Relaxed structures: Fe3PtPdNi11

In Fe3PtPdNi11, one Fe atom in 6 (site 1 of 3) was replaced by Al, Co or Ru. All runs used one cell of 32 atoms, in which the atoms and the lattice relaxed.

Fe3PtPdNi11 (Pmm2), spin-polarized, relaxed in r2SCAN:
{"group": "Pmm2", "cell": {"a": 3.571, "b": 7.145, "c": 7.167}, "sites": [["Fe", "1c", 0.5, 0, 0.5017], ["Fe", "1d", 0.5, 0.5, 0.5097], ["Fe", "1d", 0.5, 0.5, 0.9895], ["Ni", "1a", 0, 0, 0.2584], ["Ni", "1a", 0, 0, 0.7432], ["Ni", "1b", 0, 0.5, 0.7466], ["Ni", "2g", 0, 0.2464, 0.5043], ["Ni", "2g", 0, 0.2548, 0.9929], ["Ni", "2h", 0.5, 0.2443, 0.2578], ["Ni", "2h", 0.5, 0.253, 0.7448], ["Pd", "1b", 0, 0.5, 0.2515], ["Pt", "1c", 0.5, 0, 0.9997]]}

Fe3PtPdNi11 (Pmm2), spin-polarized, relaxed in PBEsol:
{"group": "Pmm2", "cell": {"a": 3.546, "b": 7.093, "c": 7.118}, "sites": [["Fe", "1a", 0, 0, 0.5013], ["Fe", "1b", 0, 0.5, 0.5097], ["Fe", "1b", 0, 0.5, 0.9894], ["Ni", "1c", 0.5, 0, 0.2591], ["Ni", "1c", 0.5, 0, 0.7422], ["Ni", "1d", 0.5, 0.5, 0.7468], ["Ni", "2g", 0, 0.2452, 0.2577], ["Ni", "2g", 0, 0.2534, 0.7447], ["Ni", "2h", 0.5, 0.247, 0.5044], ["Ni", "2h", 0.5, 0.2553, 0.9934], ["Pd", "1d", 0.5, 0.5, 0.2516], ["Pt", "1a", 0, 0, 0.9995]]}

Al substituting for Fe (site 1 of 3) in Fe3PtPdNi11 (Pmm2), 1 in 6, spin-polarized, relaxed in r2SCAN:
32
Lattice="7.1469 0 0 0 -7.158 0 -3.5735 0 -7.157" pbc="T T T"
Pt 3.573 0 -7.154
Ni -1.77 -5.353 -7.102
Ni 1.77 -5.353 -7.102
Fe 0 -3.579 -7.079
Al 3.573 -3.579 -7.109
Ni -1.77 -1.805 -7.102
Ni 1.77 -1.805 -7.102
Ni 0 -5.35 -5.326
Ni 3.573 -5.354 -5.326
Ni -1.775 -3.579 -5.336
Ni 1.775 -3.579 -5.336
Ni 0 -1.808 -5.326
Ni 3.573 -1.804 -5.326
Ni -1.783 0 -5.317
Ni 1.783 0 -5.317
Fe 0 -3.579 -3.652
Ni -1.789 -5.394 -3.61
Ni 1.789 -5.394 -3.61
Fe 3.573 -3.579 -3.64
Ni -1.789 -1.764 -3.61
Ni 1.789 -1.764 -3.61
Fe 0 0 -3.588
Fe 3.573 0 -3.601
Ni 0 -5.429 -1.858
Ni 0 -1.729 -1.858
Ni 1.793 0 -1.855
Ni 5.353 0 -1.855
Ni 3.573 -5.409 -1.847
Pd 1.782 -3.579 -1.791
Pd 5.365 -3.579 -1.791
Ni 3.573 -1.749 -1.847
Pt 3.573 0 0

Al substituting for Fe (site 1 of 3) in Fe3PtPdNi11 (Pmm2), 1 in 6, spin-polarized, relaxed in PBEsol:
32
Lattice="7.1048 0 0 0 -7.1114 0 -3.5524 0 -7.1054" pbc="T T T"
Ni -1.757 -5.316 -7.055
Ni 1.757 -5.316 -7.055
Al 3.552 -3.556 -7.054
Ni -1.757 -1.795 -7.055
Ni 1.757 -1.795 -7.055
Pt 0 0 -7.103
Pt 3.552 0 -7.102
Fe 0 -3.556 -7.027
Ni 0 -5.312 -5.287
Ni 3.552 -5.323 -5.282
Ni -1.759 -3.556 -5.294
Ni 1.759 -3.556 -5.294
Ni 0 -1.799 -5.287
Ni 3.552 -1.788 -5.282
Ni -1.771 0 -5.273
Ni 1.771 0 -5.273
Ni -1.778 -5.357 -3.585
Ni 1.778 -5.357 -3.585
Fe 0 -3.556 -3.625
Fe 3.552 -3.556 -3.619
Ni -1.778 -1.754 -3.585
Ni 1.778 -1.754 -3.585
Fe 0 0 -3.561
Fe 3.552 0 -3.57
Ni 0 -5.391 -1.848
Ni 3.552 -5.369 -1.833
Pd 1.776 -3.556 -1.784
Pd 5.329 -3.556 -1.784
Ni 0 -1.72 -1.848
Ni 3.552 -1.743 -1.833
Ni 1.783 0 -1.842
Ni 5.321 0 -1.842

Co substituting for Fe (site 1 of 3) in Fe3PtPdNi11 (Pmm2), 1 in 6, spin-polarized, relaxed in r2SCAN:
32
Lattice="7.1581 0 0 0 -7.1161 0 -3.579 0 -7.1636" pbc="T T T"
Pt 0 0 -7.163
Pt 3.579 0 -7.158
Ni -1.789 -5.295 -7.111
Ni 1.789 -5.295 -7.111
Fe 0 -3.558 -7.088
Co 3.579 -3.558 -7.096
Ni -1.789 -1.821 -7.111
Ni 1.789 -1.821 -7.111
Ni 0 -5.319 -5.333
Ni 3.579 -5.3 -5.342
Ni -1.785 -3.558 -5.345
Ni 1.785 -3.558 -5.345
Ni 0 -1.797 -5.333
Ni 3.579 -1.816 -5.342
Ni -1.782 0 -5.321
Ni 1.782 0 -5.321
Fe 0 -3.558 -3.654
Ni -1.79 -5.361 -3.614
Ni 1.79 -5.361 -3.614
Fe 3.579 -3.558 -3.642
Ni -1.79 -1.755 -3.614
Ni 1.79 -1.755 -3.614
Fe 0 0 -3.573
Fe 3.579 0 -3.62
Ni 1.794 0 -1.856
Ni 5.364 0 -1.856
Ni 0 -5.368 -1.839
Ni 3.579 -5.38 -1.85
Pd 1.792 -3.558 -1.802
Pd 5.366 -3.558 -1.802
Ni 0 -1.748 -1.839
Ni 3.579 -1.736 -1.85

Co substituting for Fe (site 1 of 3) in Fe3PtPdNi11 (Pmm2), 1 in 6, spin-polarized, relaxed in PBEsol:
32
Lattice="7.0877 0 0 0 -7.0886 0 -3.5439 0 -7.1093" pbc="T T T"
Ni -1.776 -5.276 -7.062
Ni 1.776 -5.276 -7.062
Ni -1.776 -1.813 -7.062
Ni 1.776 -1.813 -7.062
Pt 0 0 -7.107
Pt 3.544 0 -7.105
Fe 0 -3.544 -7.035
Co 3.544 -3.544 -7.032
Ni 0 -5.292 -5.295
Ni 3.544 -5.283 -5.296
Ni -1.782 -3.544 -5.317
Ni 1.782 -3.544 -5.317
Ni 0 -1.797 -5.295
Ni 3.544 -1.805 -5.296
Ni -1.769 0 -5.274
Ni 1.769 0 -5.274
Ni -1.772 -5.336 -3.586
Ni 1.772 -5.336 -3.586
Fe 0 -3.544 -3.636
Fe 3.544 -3.544 -3.606
Ni -1.772 -1.753 -3.586
Ni 1.772 -1.753 -3.586
Fe 0 0 -3.554
Fe 3.544 0 -3.575
Ni 0 -5.348 -1.83
Ni 3.544 -5.347 -1.833
Pd 1.762 -3.544 -1.782
Pd 5.326 -3.544 -1.782
Ni 0 -1.741 -1.83
Ni 3.544 -1.742 -1.833
Ni 1.776 0 -1.846
Ni 5.312 0 -1.846

Ru substituting for Fe (site 1 of 3) in Fe3PtPdNi11 (Pmm2), 1 in 6, spin-polarized, relaxed in r2SCAN:
32
Lattice="7.1759 0 0 0 -7.1467 0 -3.5879 0 -7.1904" pbc="T T T"
Pt 0 0 -7.186
Ni -1.777 -5.332 -7.143
Ni 1.777 -5.332 -7.143
Fe 0 -3.573 -7.114
Ru 3.588 -3.573 -7.108
Ni -1.777 -1.814 -7.143
Ni 1.777 -1.814 -7.143
Ni -1.777 -3.573 -5.355
Ni 1.777 -3.573 -5.355
Ni 3.588 -5.357 -5.338
Ni 0 -5.341 -5.35
Ni 0 -1.806 -5.35
Ni 3.588 -1.79 -5.338
Ni -1.795 0 -5.346
Ni 1.795 0 -5.346
Fe 0 -3.573 -3.653
Fe 3.588 -3.573 -3.683
Ni -1.791 -5.394 -3.626
Ni 1.791 -5.394 -3.626
Ni -1.791 -1.753 -3.626
Ni 1.791 -1.753 -3.626
Fe 0 0 -3.609
Fe 3.588 0 -3.6
Ni 0 -5.391 -1.86
Ni 3.588 -5.412 -1.859
Ni 0 -1.756 -1.86
Ni 3.588 -1.735 -1.859
Ni 1.787 0 -1.854
Ni 5.388 0 -1.854
Pd 1.825 -3.573 -1.833
Pd 5.351 -3.573 -1.833
Pt 0 0 -0.001

Ru substituting for Fe (site 1 of 3) in Fe3PtPdNi11 (Pmm2), 1 in 6, spin-polarized, relaxed in PBEsol:
32
Lattice="7.1179 0 0 0 -7.1013 0 -3.5589 0 -7.1369" pbc="T T T"
Ni -1.766 -5.295 -7.092
Ni 1.766 -5.295 -7.092
Fe 0 -3.551 -7.057
Ru 3.559 -3.551 -7.06
Ni -1.766 -1.806 -7.092
Ni 1.766 -1.806 -7.092
Pt 0 0 -7.135
Ni 0 -5.306 -5.308
Ni 3.559 -5.318 -5.297
Ni -1.765 -3.551 -5.317
Ni 1.765 -3.551 -5.317
Ni 0 -1.795 -5.308
Ni 3.559 -1.784 -5.297
Ni -1.776 0 -5.296
Ni 1.776 0 -5.296
Fe 3.559 -3.551 -3.651
Ni -1.777 -5.355 -3.599
Ni 1.777 -5.355 -3.599
Fe 0 -3.551 -3.63
Ni -1.777 -1.747 -3.599
Ni 1.777 -1.747 -3.599
Fe 0 0 -3.576
Fe 3.559 0 -3.574
Ni 1.777 0 -1.851
Ni 5.341 0 -1.851
Ni 0 -5.35 -1.846
Ni 3.559 -5.371 -1.847
Pd 1.808 -3.551 -1.815
Pd 5.31 -3.551 -1.815
Ni 0 -1.751 -1.846
Ni 3.559 -1.73 -1.847
Pt 0 0 0
